Relaxed structures: RhSb2

Films of RhSb2 with (001) faces were cut to different thicknesses. Each has the bulk's composition, and bare surfaces. The in-plane lattice was held at the bulk's, and all atoms relaxed.

The (001) surface of RhSb2 (P21/c), 6.0 Å film, relaxed in r2SCAN:
12
Lattice="6.6593 0 0 0 6.6054 0 0 0 17.476" pbc="T T F"
Sb 4.948 1.685 6.924
Sb 1.63 2.882 7.13
Sb 6.169 4.817 7.397
Rh 0.559 0.54 7.459
Sb 2.968 6.167 7.472
Rh 3.865 3.761 8.216
Rh 6.427 2.845 9.26
Sb 0.664 0.439 10.004
Rh 3.073 6.065 10.017
Sb 4.122 1.788 10.079
Sb 2.002 3.724 10.346
Sb 5.343 4.921 10.552

The (001) surface of RhSb2 (P21/c), 6.0 Å film, relaxed in PBEsol:
12
Lattice="6.6193 0 0 0 6.5616 0 0 0 17.476" pbc="T T F"
Sb 4.957 1.71 6.928
Sb 1.645 2.865 7.146
Sb 6.14 4.796 7.4
Rh 0.578 0.539 7.477
Sb 2.975 6.139 7.459
Rh 3.851 3.755 8.243
Rh 6.378 2.807 9.233
Sb 0.635 0.423 10.017
Rh 3.032 6.023 9.999
Sb 4.09 1.766 10.076
Sb 1.965 3.697 10.33
Sb 5.272 4.852 10.548

The (001) surface of RhSb2 (P21/c), 9.0 Å film, relaxed in r2SCAN:
18
Lattice="6.6593 0 0 0 6.6054 0 0 0 20.4691" pbc="T T F"
Sb 1.89 2.368 6.704
Sb 5.071 0.956 6.824
Rh 0.795 0.065 7.159
Sb 6.549 4.263 7.52
Rh 4.141 3.236 7.569
Sb 3.138 5.7 7.88
Sb 0.468 0.91 9.55
Sb 3.599 2.35 9.859
Rh 6.034 3.289 9.962
Rh 2.743 6.592 10.507
Sb 5.178 5.653 10.61
Sb 1.651 4.212 10.919
Sb 5.639 2.397 12.589
Sb 2.228 0.96 12.949
Rh 4.637 6.538 12.901
Rh 1.323 3.368 13.31
Sb 3.706 4.258 13.646
Sb 0.228 5.671 13.766

The (001) surface of RhSb2 (P21/c), 9.0 Å film, relaxed in PBEsol:
18
Lattice="6.6193 0 0 0 6.5616 0 0 0 20.4691" pbc="T T F"
Sb 1.91 2.348 6.751
Sb 5.067 0.958 6.881
Rh 0.817 0.064 7.171
Sb 6.528 4.245 7.531
Rh 4.142 3.229 7.604
Sb 3.127 5.656 7.915
Sb 0.477 0.907 9.561
Sb 3.576 2.322 9.881
Rh 5.999 3.255 9.952
Rh 2.726 6.535 10.518
Sb 5.149 5.603 10.588
Sb 1.629 4.188 10.909
Sb 5.597 2.375 12.554
Sb 2.197 0.964 12.939
Rh 4.582 6.51 12.865
Rh 1.288 3.345 13.298
Sb 3.657 4.238 13.588
Sb 0.196 5.629 13.718

The (001) surface of RhSb2 (P21/c), 12.0 Å film, relaxed in r2SCAN:
24
Lattice="6.6593 0 0 0 6.6054 0 0 0 23.4622" pbc="T T F"
Sb 1.874 2.42 6.681
Sb 5.06 1 6.817
Rh 0.779 0.107 7.148
Rh 4.123 3.281 7.545
Sb 6.531 4.304 7.529
Sb 3.13 5.745 7.865
Sb 0.414 0.928 9.545
Sb 3.526 2.393 9.816
Rh 5.984 3.318 9.964
Rh 2.706 0.001 10.472
Sb 5.14 5.694 10.612
Sb 1.624 4.212 10.974
Sb 5.639 2.393 12.488
Sb 2.124 0.911 12.85
Rh 4.558 6.604 12.99
Rh 1.279 3.287 13.498
Sb 3.738 4.213 13.646
Sb 0.19 5.677 13.917
Sb 4.133 0.86 15.597
Sb 0.733 2.301 15.934
Rh 3.14 3.325 15.917
Rh 6.485 6.498 16.314
Sb 2.204 5.605 16.645
Sb 5.39 4.186 16.781

The (001) surface of RhSb2 (P21/c), 12.0 Å film, relaxed in PBEsol:
24
Lattice="6.6193 0 0 0 6.5616 0 0 0 23.4622" pbc="T T F"
Sb 1.901 2.403 6.747
Sb 5.065 1.007 6.89
Rh 0.811 0.111 7.175
Rh 4.133 3.277 7.595
Sb 6.518 4.293 7.553
Sb 3.129 5.703 7.913
Sb 0.437 0.933 9.569
Sb 3.515 2.369 9.852
Rh 5.963 3.293 9.965
Rh 2.701 6.554 10.497
Sb 5.123 5.651 10.606
Sb 1.613 4.19 10.989
Sb 5.607 2.371 12.473
Sb 2.097 0.911 12.856
Rh 4.519 0.008 12.965
Rh 1.257 3.269 13.497
Sb 3.705 4.193 13.61
Sb 0.164 5.628 13.893
Sb 4.091 0.858 15.549
Sb 0.702 2.269 15.909
Rh 3.087 3.285 15.867
Rh 6.409 6.45 16.287
Sb 2.155 5.555 16.572
Sb 5.319 4.159 16.716
